Relaxed structures: TiB2

In TiB2, a fraction x of the Ti atoms was replaced by Hf. Every composition used one cell of 9 atoms with 3 of these sites, and the atoms and the lattice relaxed.

HfTi2B6 (R-3m), relaxed in PBEsol (VASP):
{"group": "R-3m", "cell": {"a": 5.297, "c": 9.875}, "sites": [["B", "18g", 0, 0.3311, 0.5], ["Hf", "3a", 0, 0, 0], ["Ti", "6c", 0, 0, 0.3329]]}

HfTi2B6 (R-3m), relaxed in PBE (Quantum ESPRESSO):
{"group": "R-3m", "cell": {"a": 5.321, "c": 9.999}, "sites": [["B", "18g", 0, 0.331, 0.5], ["Hf", "3a", 0, 0, 0], ["Ti", "6c", 0, 0, 0.3329]]}
